Trigonal NaLiSe2 from first principles

NaLiSe2 was built from NaLiS2 (P63/mmc; itself made from NaS by substitution) by replacing S by Se, then rearranging the Li and Na atoms into a pattern of space group P-3m1.

Method
Structure relaxed by r2SCAN in our DFT code. Also run on that structure: the hybrid HSEsol (VASP). Relaxed separately: PBEsol (our DFT code).

Computing times, on virtual CPUs of a shared Intel Xeon (Granite Rapids) server
Method | k-points | One run
r2SCAN (our DFT code) | 7×7×1 | 96 s on 1 CPU
r2SCAN (VASP) | 7×7×1 | not given
PBEsol (our DFT code) | 7×7×1 | 46 s on 1 CPU
LAK (VASP) | 7×7×1 | not given
HSEsol (VASP) | 4×4×1 | not given
One run is the wall time to compute the 16-atom cell from scratch, at fixed geometry with those k-points, plus any analysis of its bands, orbitals and charges, which differs between methods.

A machine-learned potential finds that this structure, once disturbed, distorts and gains at least 12 meV per atom.

Structure
{"space_group": "P-3m1 (No. 164)", "abc_angstrom": [4.44, 4.44, 21.148], "angles": [90, 90, 120], "sites": [["Li", "1a", 0, 0, 0], ["Li", "1b", 0, 0, 0.5], ["Na", "2c", 0, 0, 0.2488], ["Li", "2d", 0.3333, 0.6667, 0.1223], ["Na", "2d", 0.6667, 0.3333, 0.3786], ["Se", "2d", 0.3333, 0.6667, 0.3212], ["Se", "2d", 0.6667, 0.3333, 0.1766], ["Se", "2d", 0.6667, 0.3333, 0.062], ["Se", "2d", 0.3333, 0.6667, 0.4377]]}

Stability
At 0 K, PBEsol finds it unstable, with imaginary vibration at the zone centre (down to 43i cm⁻¹).

Properties
Property | r2SCAN | HSEsol | PBEsol
Band gap (eV) | 0.69 | 1.18 | 0.26
Formation energy (eV/atom) | −0.978 | n/a | −0.816
Volume per atom (Å³) | 22.57 | n/a | 21.93
Harmonic-mean electron mass (m_e) | 0.315 | n/a | n/a

In r2SCAN the gap is nearly direct in this ordered cell; the valence edge is mainly Se p; the conduction edge is mainly Se p.